SrNbO2 (R-3m)

SrNbO2 was derived from CaVO2 (R-3m) by replacing Ca by Sr, then replacing V by Nb.

How was it computed?
We optimised the atoms and lattice with plane-wave PBEsol in our DFT code, keeping the symmetry. For comparison we relaxed it with the hybrid HSE06 (our DFT code) and the machine-learned potential PET-OMat-S.

Computing times, on virtual CPUs of a shared AMD EPYC server
Method | k-points | One run
PBEsol (our DFT code) | 12×7×7 | 51 s on 1 CPU
r2SCAN (VASP) | 12×7×7 | not given
rMGGAC (VASP) | 12×7×7 | not given
HSE06 (our DFT code) | 11×7×7 | 56 s on 6 CPUs
PET-OMat-S | n/a | under 1 s on 1 CPU
PBEsol+DMFT (w2dynamics) | 12×12×12 | not given
One run is the wall time to compute the 8-atom cell from scratch, at fixed geometry with those k-points, plus any analysis of its bands, orbitals and charges, which differs between methods. DMFT's k-points and times are for primitive cells, which can have fewer atoms, and one run covers its bands and all the iterations of its loop.

A machine-learned potential finds that this structure, once disturbed, distorts and gains at least 102 meV per atom. HSE06 tends to make a metal's bands too wide and its moments too large, so a GGA is often nearer to measurement. The density of states is a broadened average over interpolated bands, and can be 20% or more from the value at the Fermi level itself. A review of the runs doubts the band gap and density of states from HSE06 (our DFT code), as a missing or small moment may come from starting with too little spin, or none.

Where are the atoms?
The crystal is trigonal (R-3m). Its 8-atom cell in extended XYZ format, in Å:
8
Lattice="-1.6161 -2.7992 0 1.6139 -0.9318 -5.6317 4.8484 -2.7992 -0.0026" pbc="T T T"
O 1.615 -0.933 -1.58
O 4.847 -2.798 -4.055
O 3.231 -3.732 -1.581
O 1.615 -2.798 -4.053
Sr 0 0 0
Sr 1.616 -2.799 -0.001
Nb -0.001 -1.866 -2.816
Nb 3.231 -1.866 -2.817

What does the calculation predict?
Property | PBEsol | HSE06 | PET-OMat-S
Formation energy (eV/atom) | −2.078 | −1.926 | n/a
Volume per atom (Å³) | 12.74 | 12.85 | 13.27
Bulk modulus (GPa) | 171 | n/a | 143
Density of states within 0.4 eV of E_F (states/eV per atom) | 0.44 | 0.30 | n/a
Shear modulus (GPa) | 66 | n/a | 54
Debye temperature from elasticity (K) | 441 | n/a | 403

It has no band gap in PBEsol, and the states at the Fermi level are mainly Nb d. It has none in HSE06 either. Dynamical mean-field theory (PBEsol+DMFT in w2dynamics; U = 3.1 eV and J = 0.48 eV on Nb d; a static U of 8 eV on O p) describes the paramagnet at 600 K. Such results depend on U and J, and some true Mott insulators stay metals. The paramagnet is a Fermi liquid. It has a mass enhancement of 1.4 and no large unscreened d moment.

What is known of its stability?
At 0 K, PBEsol finds it unstable, with imaginary vibration at the zone centre (down to 279i cm⁻¹).